Relaxed structures: Tl5BiTe4

Films of Tl5BiTe4 were cut with (010), (100) or (110) faces. Each has the bulk's composition, and bare surfaces. Indices refer to the conventional cell of the ordered crystal (C2/m). The in-plane lattice was held at the bulk's, and all atoms relaxed.

Tl5BiTe4 (C2/m), relaxed in PBEsol:
{"group": "C2/m", "cell": {"a": 19.863, "b": 4.505, "c": 8.007, "beta": 105.37}, "sites": [["Bi", "2c", 0, 0, 0.5], ["Te", "4i", 0.0623, 0.5, 0.3143], ["Te", "4i", 0.1371, 0, 0.806], ["Tl", "2a", 0, 0, 0], ["Tl", "4i", 0.1832, 0.5, 0.1014], ["Tl", "4i", 0.2024, 0.5, 0.6061]]}

Tl5BiTe4 (C2/m), relaxed in r2SCAN:
{"group": "C2/m", "cell": {"a": 20.279, "b": 4.588, "c": 8.22, "beta": 105.98}, "sites": [["Bi", "2c", 0, 0, 0.5], ["Te", "4i", 0.0611, 0.5, 0.319], ["Te", "4i", 0.1365, 0, 0.8047], ["Tl", "2a", 0, 0, 0], ["Tl", "4i", 0.1805, 0.5, 0.0975], ["Tl", "4i", 0.2004, 0.5, 0.6083]]}

The (010) surface of Tl5BiTe4 (C2/m), 9.0 Å film, relaxed in HSE06:
40
Lattice="19.7509 0.1532 0 -1.0823 8.1429 0 0 0 19.7704" pbc="T T F"
Tl 3.616 0.776 6.141
Tl 15.053 7.52 6.141
Te 18.12 2.197 6.342
Te 0.548 6.099 6.342
Te 6.997 1.418 6.548
Tl 9.334 4.148 6.54
Te 11.672 6.878 6.548
Tl 15.249 3.199 6.705
Tl 3.419 5.097 6.705
Bi 9.875 0.077 6.959
Bi -0.541 4.071 8.19
Tl 0 0 8.377
Te 2.342 2.687 8.495
Te 16.326 5.609 8.495
Tl 13.591 0.779 8.82
Te 10.687 2.106 8.825
Tl 5.937 3.371 8.778
Tl 12.731 4.925 8.778
Te 7.982 6.19 8.825
Tl 5.078 7.517 8.82
Te 18.398 2.195 10.946
Te 0.27 6.101 10.946
Tl 3.397 0.777 10.992
Tl 15.494 3.522 10.95
Tl 3.174 4.774 10.95
Tl 15.272 7.519 10.992
Te 6.992 1.461 11.275
Te 11.676 6.835 11.275
Tl 9.334 4.148 11.394
Bi 9.875 0.077 11.58
Bi -0.541 4.071 12.811
Tl 13.836 1.102 13.066
Tl 4.833 7.194 13.066
Tl 0 0 13.23
Te 2.338 2.73 13.223
Te 16.331 5.566 13.223
Te 10.965 2.104 13.429
Te 7.704 6.192 13.429
Tl 5.719 3.372 13.629
Tl 12.95 4.924 13.629

The (010) surface of Tl5BiTe4 (C2/m), 9.0 Å film, relaxed in PBEsol:
40
Lattice="19.3483 -0.0134 0 -1.1278 7.9273 0 0 0 19.7704" pbc="T T F"
Tl 3.58 0.754 6.212
Tl 14.641 7.16 6.212
Te 17.612 1.913 6.395
Te 0.609 6 6.395
Te 6.845 1.324 6.612
Te 11.375 6.59 6.612
Tl 9.11 3.957 6.75
Tl 14.785 2.949 6.823
Tl 3.435 4.965 6.823
Bi 9.674 -0.007 7.065
Bi -0.564 3.964 8.234
Tl 0 0 8.342
Te 2.276 2.576 8.565
Te 15.945 5.338 8.565
Tl 5.713 3.248 8.809
Tl 12.508 4.665 8.809
Tl 13.396 0.663 8.875
Tl 4.825 7.251 8.875
Te 10.509 1.996 8.986
Te 7.712 5.918 8.986
Te 17.95 1.948 10.784
Te 0.271 5.966 10.784
Tl 15.063 3.281 10.896
Tl 3.157 4.633 10.896
Tl 3.398 0.708 10.961
Tl 14.823 7.205 10.961
Te 6.835 1.381 11.205
Te 11.386 6.533 11.205
Tl 9.11 3.957 11.429
Bi 9.674 -0.007 11.536
Bi -0.564 3.964 12.705
Tl 13.673 0.995 12.947
Tl 4.547 6.919 12.947
Tl 0 0 13.02
Te 2.265 2.633 13.159
Te 15.955 5.28 13.159
Te 10.847 2.03 13.375
Te 7.374 5.884 13.375
Tl 5.53 3.203 13.559
Tl 12.69 4.711 13.559

The (010) surface of Tl5BiTe4 (C2/m), 9.0 Å film, relaxed in r2SCAN:
40
Lattice="19.6741 0.0539 0 -1.119 8.1426 0 0 0 19.7704" pbc="T T F"
Tl 3.579 0.782 6.124
Tl 14.976 7.415 6.124
Te 18 2.076 6.355
Te 0.555 6.121 6.355
Te 6.94 1.368 6.555
Tl 9.278 4.098 6.581
Te 11.615 6.828 6.555
Tl 15.118 3.084 6.734
Tl 3.437 5.113 6.734
Bi 9.837 0.027 6.958
Bi -0.56 4.071 8.198
Tl 0 0 8.389
Te 2.329 2.681 8.495
Te 16.226 5.515 8.495
Tl 13.592 0.714 8.842
Te 10.673 2.063 8.832
Tl 5.885 3.33 8.793
Tl 12.67 4.867 8.793
Te 7.882 6.134 8.832
Tl 4.963 7.483 8.842
Te 18.279 2.09 10.939
Tl 15.36 3.439 10.929
Tl 3.195 4.758 10.929
Te 0.276 6.107 10.939
Tl 3.393 0.768 10.978
Tl 15.162 7.428 10.978
Te 6.948 1.417 11.276
Te 11.607 6.78 11.276
Tl 9.278 4.098 11.381
Bi 9.837 0.027 11.572
Bi -0.56 4.071 12.813
Tl 13.833 1.068 13.036
Tl 4.722 7.128 13.036
Tl 0 0 13.189
Te 2.338 2.73 13.215
Te 16.217 5.467 13.215
Te 10.952 2.076 13.415
Te 7.603 6.12 13.415
Tl 5.699 3.316 13.646
Tl 12.857 4.88 13.646

The (100) surface of Tl5BiTe4 (C2/m), 9.6 Å film, relaxed in HSE06:
10
Lattice="4.6012 0 0 0 8.2141 0 0 0 20.7436" pbc="T T F"
Tl 0 6.714 6.451
Tl 0 2.511 6.868
Te 2.301 0.417 7.763
Te 0 5.005 9.162
Tl 2.301 2.713 10.372
Bi 2.301 6.82 10.372
Te 0 0.42 11.582
Te 2.301 5.008 12.98
Tl 0 2.915 13.876
Tl 0 6.925 14.293

The (100) surface of Tl5BiTe4 (C2/m), 9.6 Å film, relaxed in PBEsol:
10
Lattice="4.505 0 0 0 8.0071 0 0 0 20.7436" pbc="T T F"
Tl 0 6.537 6.489
Tl 0 2.501 6.877
Te 2.253 0.433 7.78
Te 0 4.824 9.168
Tl 2.253 2.644 10.372
Bi 2.253 6.648 10.372
Te 0 0.465 11.575
Te 2.253 4.855 12.964
Tl 0 2.788 13.867
Tl 0 6.758 14.255

The (100) surface of Tl5BiTe4 (C2/m), 9.6 Å film, relaxed in r2SCAN:
10
Lattice="4.588 0 0 0 8.2191 0 0 0 20.7436" pbc="T T F"
Tl 0 6.733 6.439
Tl 0 2.526 6.85
Te 2.294 0.433 7.758
Te 0 4.997 9.136
Tl 2.294 2.714 10.372
Bi 2.294 6.824 10.372
Te 0 0.431 11.607
Te 2.294 4.996 12.986
Tl 0 2.903 13.893
Tl 0 6.915 14.304

The (110) surface of Tl5BiTe4 (C2/m), 8.8 Å film, relaxed in HSE06:
20
Lattice="8.2142 -0.0692 0 -2.7971 10.0898 0 0 0 21.2443" pbc="T T F"
Te 3.192 9.389 6.55
Tl 5.548 7.062 6.748
Tl 1.712 6.822 7.397
Te 5.755 3.572 7.715
Tl -0.015 1.092 8.217
Bi 4.386 1.035 8.373
Te -0.647 8.406 8.866
Tl -0.288 4.959 9.775
Tl 3.987 5.233 9.807
Te 2.244 2.669 10.529
Te 5.943 0.44 10.716
Tl 1.404 7.967 11.437
Tl 5.679 8.241 11.469
Te 6.037 4.793 12.379
Bi 3.801 2.075 12.871
Tl -0.011 2.087 13.027
Te -0.365 9.628 13.529
Tl 3.679 6.377 13.847
Tl -0.157 6.138 14.496
Te 2.199 3.81 14.694

The (110) surface of Tl5BiTe4 (C2/m), 8.8 Å film, relaxed in PBEsol:
20
Lattice="8.0071 0.004 0 -2.6393 9.8368 0 0 0 21.2443" pbc="T T F"
Te 3.258 9.131 6.636
Tl 5.55 6.865 6.855
Tl 1.819 6.614 7.574
Te 5.63 3.588 7.757
Tl -0.024 1.091 8.283
Bi 4.218 1.025 8.426
Te -0.527 8.289 8.934
Tl -0.231 4.89 9.752
Tl 3.905 5.238 9.847
Te 2.176 2.663 10.488
Te 5.833 0.448 10.756
Tl 1.465 7.709 11.397
Tl 5.6 8.057 11.493
Te 5.897 4.658 12.31
Bi 3.791 2.085 12.818
Tl 0.025 2.016 12.961
Te -0.26 9.359 13.487
Tl 3.551 6.333 13.67
Tl -0.181 6.083 14.389
Te 2.111 3.816 14.608

The (110) surface of Tl5BiTe4 (C2/m), 8.8 Å film, relaxed in r2SCAN:
20
Lattice="8.2191 -0.0338 0 -2.7558 10.0268 0 0 0 21.2443" pbc="T T F"
Te 3.253 9.291 6.579
Tl 5.636 7.023 6.725
Tl 1.771 6.731 7.449
Te 5.719 3.606 7.692
Tl -0.015 1.071 8.23
Bi 4.376 1.036 8.382
Te -0.605 8.359 8.881
Tl -0.297 4.919 9.74
Tl 3.991 5.279 9.822
Te 2.242 2.68 10.519
Te 5.964 0.449 10.725
Tl 1.459 7.876 11.422
Tl 5.748 8.236 11.504
Te 6.055 4.797 12.363
Bi 3.83 2.093 12.863
Tl 0.002 2.091 13.015
Te -0.269 9.55 13.553
Tl 3.679 6.425 13.795
Tl -0.186 6.132 14.519
Te 2.197 3.865 14.665
